Relaxed structures: Pb3CdTe4

One point defect at a time was put into Pb3CdTe4: Pb-on-Te antisite (next to 6 Pb); Te interstitial. The perfect cell has 32 atoms. Its lattice was held, and the atoms relaxed.

A neutral Pb-on-Te antisite (next to 6 Pb) in Pb3CdTe4 (R-3m), 32-atom cell, relaxed in PBEsol:
{"group": "R3m", "cell": {"a": 8.961, "c": 43.734}, "sites": [["Cd", "3a", 0, 0, 0], ["Cd", "9b", 0.001, 0.5005, 0.9997], ["Pb", "3a", 0, 0, 0.2535], ["Pb", "3a", 0, 0, 0.5005], ["Pb", "3a", 0, 0, 0.747], ["Pb", "3a", 0, 0, 0.8776], ["Pb", "9b", 0.001, 0.5005, 0.7472], ["Pb", "9b", 0.0042, 0.5021, 0.5005], ["Pb", "9b", 0.1682, 0.3364, 0.5852], ["Te", "3a", 0, 0, 0.1237], ["Te", "3a", 0, 0, 0.3698], ["Te", "3a", 0, 0, 0.6308], ["Te", "9b", 0.0001, 0.5001, 0.8766], ["Te", "9b", 0.0017, 0.5009, 0.6299], ["Te", "9b", 0.1668, 0.3336, 0.4566], ["Te", "9b", 0.1674, 0.3349, 0.7033]]}

A neutral Te interstitial in Pb3CdTe4 (R-3m), 32-atom cell, relaxed in PBEsol:
33
Lattice="-4.4804 7.7603 0 -4.4804 -7.7603 0 -4.4804 -2.5868 14.5779" pbc="T T T"
Cd -4.514 -0.048 0.033
Te -3.857 -5.594 1.534
Te -6.707 -1.453 1.599
Te -2.199 -1.388 1.599
Te -4.389 2.556 1.596
Pb -6.404 -6.429 3.038
Pb -4.419 -2.982 3.051
Pb -4.488 5.111 3.576
Pb -6.394 1.046 3.775
Te -6.705 -3.945 5.434
Te -8.931 -0.038 5.427
Te -6.73 3.777 5.435
Te -5.029 -1.379 5.479
Te -3.603 1.089 5.476
Pb -2.382 -1.271 7.241
Pb -4.535 -5.21 7.294
Pb -9.184 -4.931 7.612
Pb -7.1 -1.329 7.602
Te -6.781 -6.454 9.265
Te -4.578 -2.64 9.26
Te -6.759 1.243 9.276
Te -9.238 -2.492 9.471
Pb -8.971 -7.822 11.104
Pb -6.836 -3.876 11.08
Pb -9.058 0.065 11.135
Pb -6.885 3.83 11.128
Te -11.164 -1.386 12.933
Te -9.039 -5.233 13.038
Te -6.763 -1.297 13.043
Te -9.092 2.597 13.004
Cd -6.744 -6.509 14.406
Cd -4.512 -2.648 14.417
Cd -6.824 1.29 14.486
